Relaxed structures: SnSi3C2Ge2

In SnSi3C2Ge2, every Sn atom was replaced by Ta or Pb. Each began in the structure of SnSi3C2Ge2, and the atoms and the lattice relaxed within its symmetry.

SnSi3C2Ge2 (P3m1), unstable to distortion according to a learned potential, relaxed in rev-vdW-DF2 (VASP):
{"group": "P3m1", "cell": {"a": 3.17, "c": 14.884}, "sites": [["C", "1a", 0, 0, 0.6845], ["C", "1b", "1/3", "2/3", 0.5175], ["Ge", "1b", "1/3", "2/3", 0.0489], ["Ge", "1c", "2/3", "1/3", 0.3166], ["Si", "1b", "1/3", "2/3", 0.2128], ["Si", "1b", "1/3", "2/3", 0.6501], ["Si", "1c", "2/3", "1/3", 0.481], ["Sn", "1a", 0, 0, 0.8407]]}

TaSi3C2Ge2 (P3m1), unstable to distortion according to a learned potential, relaxed in rev-vdW-DF2 (VASP):
{"group": "P3m1", "cell": {"a": 3.017, "c": 15.29}, "sites": [["C", "1a", 0, 0, 0.7075], ["C", "1b", "1/3", "2/3", 0.5423], ["Ge", "1b", "1/3", "2/3", 0.9934], ["Ge", "1c", "2/3", "1/3", 0.3359], ["Si", "1b", "1/3", "2/3", 0.1604], ["Si", "1b", "1/3", "2/3", 0.6673], ["Si", "1c", "2/3", "1/3", 0.5004], ["Ta", "1a", 0, 0, 0.8448]]}

PbSi3C2Ge2 (P3m1), unstable to distortion according to a learned potential, relaxed in rev-vdW-DF2 (VASP):
{"group": "P3m1", "cell": {"a": 3.192, "c": 15.058}, "sites": [["C", "1a", 0, 0, 0.6793], ["C", "1b", "1/3", "2/3", 0.5152], ["Ge", "1b", "1/3", "2/3", 0.0545], ["Ge", "1c", "2/3", "1/3", 0.3173], ["Pb", "1a", 0, 0, 0.8422], ["Si", "1b", "1/3", "2/3", 0.2162], ["Si", "1b", "1/3", "2/3", 0.6472], ["Si", "1c", "2/3", "1/3", 0.4801]]}
